MnPSe3 (C2/m)

The starting structure is that of MnPS3 (C2/m), with S replaced by Se.

rev-vdW-DF2: plane-wave DFT (VASP), gave the structure

Computing times, on virtual CPUs of a shared server
Method | k-points | One run
rev-vdW-DF2 (VASP) | 6×6×5 | 2.3 min on 16 CPUs
One run is the wall time to compute the 10-atom cell from scratch, at fixed geometry with those k-points, plus any analysis of its bands, orbitals and charges, which differs between methods.

The density of states is a broadened average over interpolated bands, and can be 20% or more from the value at the Fermi level itself. The formation energy's elemental references include antiferromagnetic fcc Mn and orthorhombic P. The spins were started parallel, and another order may lie lower. The k-mesh alone can make changes of about 3% in the density of states, so its trend here is hardly resolved.

data_MnPSe3
_symmetry_space_group_name_H-M 'C2/m'
_symmetry_Int_Tables_number 12
_cell_length_a 6.298
_cell_length_b 10.914
_cell_length_c 6.947
_cell_angle_alpha 90
_cell_angle_beta 107.18
_cell_angle_gamma 90
loop_
_atom_site_label
_atom_site_fract_x
_atom_site_fract_y
_atom_site_fract_z
P1 0.0548 0 0.1688
Mn1 0 0.3326 0
Se1 0.2541 0.1721 0.2533
Se2 0.7374 0 0.252

Method | Formation energy (eV/atom) | Spin moment per atom (μB) | Volume per atom (Å³) | Density of states at E_F (states/eV per atom)
rev-vdW-DF2 | −0.199 | 0.91 | 22.81 | 0.40

It has no band gap in rev-vdW-DF2, and the states at the Fermi level are mainly Mn d and Se p.

A sample of this composition has been made, with a cell that fits R-3 (quoted by Liao et al., 2024).